Relaxed structures: LaZrTe3

Films of LaZrTe3 were cut with (001), (100) or (110) faces. Each has the bulk's composition, and bare surfaces. Indices refer to the conventional cell of the ordered crystal (C2/m). The in-plane lattice was held at the bulk's, and all atoms relaxed.

The (001) surface of LaZrTe3 (C2/m), 9.4 Å film, relaxed in r2SCAN:
10
Lattice="8.1754 -0.0035 0 -1.0725 4.0514 0 0 0 20.8561" pbc="T T F"
Te 6.563 3.905 6.563
Te 3.629 0.961 7.275
La 0.769 2.371 7.989
Zr 4.648 3.398 8.595
Te 6.594 1.746 10.143
Te 2.599 2.856 10.714
Zr 4.545 1.203 12.261
La 0.249 2.234 12.867
Te 5.565 3.641 13.581
Te 2.63 0.696 14.294

The (001) surface of LaZrTe3 (C2/m), 9.4 Å film, relaxed in PBEsol:
10
Lattice="8.0022 0.0001 0 -1.048 3.959 0 0 0 20.8561" pbc="T T F"
Te 6.366 3.803 6.579
Te 3.547 0.939 7.31
La 0.721 2.309 8.004
Zr 4.545 3.321 8.669
Te 6.502 1.721 10.176
Te 2.499 2.78 10.68
Zr 4.456 1.18 12.187
La 0.277 2.192 12.852
Te 5.453 3.562 13.546
Te 2.635 0.697 14.277

The (100) surface of LaZrTe3 (C2/m), 12.6 Å film, relaxed in r2SCAN:
20
Lattice="4.1909 0 0 0 11.6872 0 0 0 23.4072" pbc="T T F"
Te 2.095 6.776 6.431
Te 0 10.26 6.514
La 0 4.419 6.895
Te 2.095 2.132 7.391
Zr 0 7.934 8.234
Zr 2.095 11.012 8.363
Te 0 5.342 9.817
Te 2.095 8.742 10.114
Te 0 0.422 10.22
La 2.095 3.087 10.693
La 2.095 11.16 12.714
Te 0 2.138 13.188
Te 2.095 5.506 13.293
Te 0 8.906 13.591
Zr 2.095 3.235 15.045
Zr 0 6.314 15.174
Te 2.095 0.428 16.017
La 0 9.828 16.512
Te 0 3.988 16.894
Te 2.095 7.471 16.976

The (100) surface of LaZrTe3 (C2/m), 12.6 Å film, relaxed in PBEsol:
20
Lattice="4.0953 0 0 0 11.5024 0 0 0 23.4072" pbc="T T F"
Te 2.048 6.699 6.531
Te 0 10.09 6.58
La 0 4.349 6.987
Te 2.048 2.058 7.483
Zr 0 7.819 8.334
Zr 2.048 10.794 8.46
Te 0 5.29 9.874
Te 0 0.409 10.261
Te 2.048 8.578 10.25
La 2.048 3.014 10.701
La 2.048 11.007 12.706
Te 0 2.11 13.147
Te 2.048 5.444 13.157
Te 0 8.732 13.533
Zr 2.048 3.228 14.947
Zr 0 6.203 15.073
Te 2.048 0.462 15.924
La 0 9.673 16.42
Te 0 3.932 16.827
Te 2.048 7.323 16.876

The (110) surface of LaZrTe3 (C2/m), 7.8 Å film, relaxed in r2SCAN:
20
Lattice="8.1754 -0.0438 0 -1.6329 9.7283 0 0 0 19.9313" pbc="T T F"
Te 7.649 2.456 6.12
Te 3.469 5.426 6.653
Te 1.903 9.233 6.995
Zr 6.052 0.463 7.426
La 6.259 4.897 7.785
La 2.143 2.843 7.905
Te 6.025 8.209 8.541
Zr 3.223 7.462 9.09
Te 5.208 2.259 9.333
Te 0.791 5.637 9.273
Te 4.558 5.231 10.598
Te 0.8 1.897 10.659
Zr 6.543 0.028 10.842
Te 2.109 9.009 11.391
La -0.552 4.691 12.027
La 3.508 2.593 12.146
Zr 3.715 7.027 12.506
Te 6.231 7.985 12.936
Te 6.298 2.064 13.278
Te 2.117 5.034 13.811

The (110) surface of LaZrTe3 (C2/m), 7.8 Å film, relaxed in PBEsol:
20
Lattice="8.0022 -0.0001 0 -1.5474 9.5206 0 0 0 19.9313" pbc="T T F"
Te 7.467 2.413 6.116
Te 3.37 5.34 6.668
Te 1.816 9.059 7.117
Zr 5.914 0.462 7.451
La 6.13 4.798 7.819
La 2.111 2.718 7.873
Te 5.932 8.057 8.672
Zr 3.153 7.229 9.054
Te 5.03 2.227 9.336
Te 0.788 5.501 9.29
Te 0.809 1.887 10.641
Te 4.569 5.161 10.596
Zr 6.446 0.16 10.878
Te 2.12 8.852 11.259
La 3.469 2.59 12.112
La -0.514 4.67 12.059
Zr 3.686 6.926 12.48
Te 6.235 7.85 12.814
Te 6.229 2.048 13.263
Te 2.132 4.975 13.815
